Relaxed structures: CdTiO3

In CdTiO3, every Ti atom was replaced by Zr or Sn. Each began in the structure of CdTiO3, and the atoms and the lattice relaxed within its symmetry.

CdTiO3 (R-3), relaxed in LDA (Quantum ESPRESSO):
{"group": "R-3", "cell": {"a": 5.187, "c": 14.621}, "sites": [["Cd", "6c", 0, 0, 0.3636], ["O", "18f", 0.0128, 0.3899, 0.4256], ["Ti", "6c", 0, 0, 0.1499]]}

CdZrO3 (R-3), relaxed in PBEsol (VASP):
{"group": "R-3", "cell": {"a": 5.545, "c": 14.859}, "sites": [["Cd", "6c", 0, 0, 0.3639], ["O", "18f", 0.0224, 0.6388, 0.4231], ["Zr", "6c", 0, 0, 0.1485]]}

CdZrO3 (R-3), relaxed in LDA (Quantum ESPRESSO):
{"group": "R-3", "cell": {"a": 5.495, "c": 14.607}, "sites": [["Cd", "6c", 0, 0, 0.3644], ["O", "18f", 0.0236, 0.3832, 0.4225], ["Zr", "6c", 0, 0, 0.148]]}

CdSnO3 (R-3), held on the lattice of CdTiO3, relaxed in PBEsol (VASP):
{"group": "R-3", "cell": {"a": 5.242, "c": 14.848}, "sites": [["Cd", "6c", 0, 0, 0.364], ["O", "18f", 0.0215, 0.6356, 0.4211], ["Sn", "6c", 0, 0, 0.1538]]}

CdSnO3 (R-3), held on the lattice of CdTiO3, relaxed in LDA (Quantum ESPRESSO):
{"group": "R-3", "cell": {"a": 5.187, "c": 14.621}, "sites": [["Cd", "6c", 0, 0, 0.3648], ["O", "18f", 0.0223, 0.3865, 0.4205], ["Sn", "6c", 0, 0, 0.1533]]}
